Crystal record: Ti3ZnAl2 (Cmmm)

The starting structure is a calculated one from the Alexandria database (agm003416029).

Method
Our DFT code relaxed the cell in r2SCAN, with our DFT code's soft PAW datasets, plane waves to 500 eV, Gaussian smearing of 0.1 eV. A copy was also relaxed with the hybrid HSE06 (our DFT code).

Computing times, on virtual CPUs of a shared AMD EPYC server
Method | k-points | One run
r2SCAN (our DFT code) | 10×10×9 | 47 s on 1 CPU
TM (VASP) | 10×10×9 | not given
r2SCAN+SOC (our DFT code) | 10×10×9 | 59 s on 2 CPUs
HSE06 (our DFT code) | 8×8×7 | 40 s on 4 CPUs
HSE12s (our DFT code) | 8×8×7 | 50 s on 4 CPUs
One run is the wall time to compute the 6-atom cell from scratch, at fixed geometry with those k-points, plus any analysis of its bands, orbitals and charges, which differs between methods.

The plasma energy is the unscreened one, from the bands' slopes on the Fermi surface, which was sampled on a fine grid of its own, and not on the k-mesh. It is not the plasmon's energy, which is shifted by transitions between bands. Among metals that have been measured, Drude fits to optical data mostly come within 10% of such values for simple and noble metals. They are up to about 40% lower for transition metals and their compounds, and lower still for strongly correlated ones. The mean over directions is a root mean square. The resistivity is only the part that phonons cause in a perfect, ordered crystal, by the Boltzmann equation with harmonic phonons and no thermal expansion. In tests, half of 74 compounds measured 1.1 to 2 times r2SCAN's value, or 1.2 to 2.1 times PBEsol's, in part from their defects. A quarter measured more, carbides often several times as much, and a few about a third less than was computed. The mean over directions is the inverse of the mean conductivity, and is near a polycrystal's value. HSE06 tends to make a metal's bands too wide and its moments too large, so a GGA is often nearer to measurement.

Structure
The crystal is orthorhombic (Cmmm). Its primitive cell in fractional coordinates:
a, b, c = 6.236, 6.236, 4.049 Å; α, β, γ = 90°, 90°, 143.12°
Al 0.8349 0.1651 0.5
Al 0.1651 0.8349 0.5
Ti 0 0 0
Ti 0.6668 0.3332 0
Ti 0.3332 0.6668 0
Zn 0.5 0.5 0.5

Properties
Property | r2SCAN | HSE06
Formation energy (eV/atom) | −0.376 | −0.350
Volume per atom (Å³) | 15.75 | 15.83
Resistivity from phonons at 300 K (mean over directions), in μΩ cm | 25.6 | n/a
Drude plasma energy (mean over directions), in eV | 4.20 | n/a

It has no band gap in r2SCAN, and the states at the Fermi level are mainly Ti d. It has none in HSE06 or HSE12s either.

Stability
At 0 K, r2SCAN finds no imaginary vibration in a supercell of 288 atoms.